Relaxed structures: PdRh3Ni4As2P2

The Pd and Rh atoms of PdRh3Ni4As2P2 were arranged in different patterns on the sites that they share. All patterns used one cell of 24 atoms with 8 of these sites, and the atoms and the lattice relaxed.

PdRh3Ni4As2P2 (Fmm2), relaxed in r2SCAN:
{"group": "Fmm2", "cell": {"a": 7.127, "b": 7.129, "c": 11.98}, "sites": [["As", "4a", 0, 0, 0.132], ["As", "4a", 0, 0, 0.6281], ["Ni", "8c", 0, 0.2492, 0.9998], ["Ni", "8d", 0.2492, 0, 0.9998], ["P", "8b", 0.25, 0.25, 0.3844], ["Pd", "4a", 0, 0, 0.827], ["Rh", "4a", 0, 0, 0.3288], ["Rh", "8b", 0.25, 0.25, 0.1967]]}

PdRh3Ni4As2P2 (Fmm2), relaxed in PBEsol:
{"group": "Fmm2", "cell": {"a": 7.067, "b": 7.069, "c": 11.98}, "sites": [["As", "4a", 0, 0, 0.1324], ["As", "4a", 0, 0, 0.6289], ["Ni", "8c", 0, 0.2492, 0.0001], ["Ni", "8d", 0.2492, 0, 0.0001], ["P", "8b", 0.25, 0.25, 0.3836], ["Pd", "4a", 0, 0, 0.8271], ["Rh", "4a", 0, 0, 0.3287], ["Rh", "8b", 0.25, 0.25, 0.1961]]}

PdRh3Ni4As2P2 (Amm2), relaxed in r2SCAN:
{"group": "Amm2", "cell": {"a": 3.56, "b": 7.132, "c": 11.99}, "sites": [["As", "2a", 0, 0, 0.1305], ["As", "2a", 0, 0, 0.6296], ["Ni", "2b", 0.5, 0, 0.5025], ["Ni", "2b", 0.5, 0, 0.9968], ["Ni", "4d", 0, 0.2492, 0], ["P", "4e", 0.5, 0.2407, 0.3842], ["Pd", "2a", 0, 0, 0.8276], ["Rh", "2a", 0, 0, 0.3279], ["Rh", "4e", 0.5, 0.2494, 0.6968]]}

PdRh3Ni4As2P2 (Amm2), relaxed in PBEsol:
{"group": "Amm2", "cell": {"a": 3.53, "b": 7.071, "c": 11.989}, "sites": [["As", "2a", 0, 0, 0.131], ["As", "2a", 0, 0, 0.6304], ["Ni", "2b", 0.5, 0, 0.5029], ["Ni", "2b", 0.5, 0, 0.9972], ["Ni", "4d", 0, 0.2493, 0.0003], ["P", "4e", 0.5, 0.2409, 0.3835], ["Pd", "2a", 0, 0, 0.8278], ["Rh", "2a", 0, 0, 0.3278], ["Rh", "4e", 0.5, 0.249, 0.6962]]}

PdRh3Ni4As2P2 (Pmm2), relaxed in r2SCAN:
{"group": "Pmm2", "cell": {"a": 3.564, "b": 7.114, "c": 6.004}, "sites": [["As", "2g", 0, 0.2595, 0.7398], ["Ni", "1a", 0, 0, 0.9903], ["Ni", "1b", 0, 0.5, 0.0096], ["Ni", "2h", 0.5, 0.2513, 0.9995], ["P", "1c", 0.5, 0, 0.2252], ["P", "1d", 0.5, 0.5, 0.2362], ["Pd", "1c", 0.5, 0, 0.6083], ["Rh", "1d", 0.5, 0.5, 0.6076], ["Rh", "2g", 0, 0.2445, 0.3451]]}

PdRh3Ni4As2P2 (Pmm2), relaxed in PBEsol:
{"group": "Pmm2", "cell": {"a": 3.535, "b": 7.052, "c": 6.004}, "sites": [["As", "2g", 0, 0.2592, 0.7386], ["Ni", "1a", 0, 0, 0.9901], ["Ni", "1b", 0, 0.5, 0.0092], ["Ni", "2h", 0.5, 0.2512, 0.999], ["P", "1c", 0.5, 0, 0.2272], ["P", "1d", 0.5, 0.5, 0.2371], ["Pd", "1c", 0.5, 0, 0.6095], ["Rh", "1d", 0.5, 0.5, 0.6079], ["Rh", "2g", 0, 0.2439, 0.345]]}

PdRh3Ni4As2P2 (P1), relaxed in PBEsol:
24
Lattice="0.0004 3.5352 -5.9973 -0.0076 -3.5323 -5.9956 -7.0633 -0.008 -0.0042" pbc="T T T"
Ni -5.306 -0.003 -11.954
Rh -3.516 -0.01 -9.941
Pd -0.021 0.002 -9.912
Rh -5.306 1.761 -8.358
Rh -5.314 -1.765 -8.34
Pd -1.764 -1.764 -8.343
Rh -1.761 1.764 -8.35
As -3.566 0.023 -7.592
As -7.032 0.025 -7.537
Ni -7.067 -1.777 -5.986
Ni -3.537 -1.772 -6.042
Ni -5.296 -0.003 -5.989
Ni -1.773 -0.009 -6.046
Ni -7.059 1.767 -5.961
Ni -3.545 1.763 -6.024
P -5.266 -1.741 -4.599
P -1.805 -1.739 -4.601
P -5.267 1.733 -4.579
P -1.808 1.731 -4.639
Rh -3.516 0.003 -3.938
Rh -0.021 0.008 -3.925
As -7.032 -0.034 -1.565
As -3.566 -0.031 -1.58
Ni -1.764 0.001 -0.015
